Crystal record: In2B2As3Sb (Fmm2)

In2B2As3Sb was modelled from In2Ga2As3Sb (Fmm2; itself made from InGaAs2 by substitution) by replacing Ga by B.

Method
We optimised the atoms and lattice with plane-wave r2SCAN in VASP, keeping the symmetry. For comparison we relaxed it with PBEsol (VASP).

Computing times, on virtual CPUs of a shared Intel Xeon server
Method | k-points | One run
r2SCAN (VASP) | 7×7×7 | not given
r2SCAN (GPAW) | 7×7×7 | 3.3 min on 8 CPUs
PBEsol (VASP) | 7×7×7 | not given
HSE06 (VASP) | 6×6×6 | not given
One run is the wall time to compute the 8-atom cell from scratch, at fixed geometry with those k-points, plus any analysis of its bands, orbitals and charges, which differs between methods. HSE06 (VASP) takes its exact exchange from every second k-point along each axis.

The density of states is a broadened average over interpolated bands, and can be 20% or more from the value at the Fermi level itself.

Structure
The crystal is orthorhombic, Fmm2 (No. 42), with a = 7.634 Å, b = 7.723 Å, c = 11.754 Å. Its sites are B 8c (0, 0.236, 0.2529); As 8b (1/4, 1/4, 0.3487), 4a (0, 0, 0.1565); In 8d (0.265, 0, 0.4950); Sb 4a (0, 0, 0.6502).

Stability
In r2SCAN it is unstable against its elements.

Properties
Property | Method and value
Formation energy (eV/atom) | r2SCAN gives 0.164, PBEsol gives 0.262
Volume per atom (Å³) | r2SCAN gives 21.66, PBEsol gives 21.32
Density of states at E_F (states/eV per atom) | r2SCAN gives 0.04, PBEsol gives 0.10

It has no band gap in r2SCAN. It has none in HSE06 either. The machine-learned potential SevenNet-0 has no result, as it relaxes the crystal to another structure.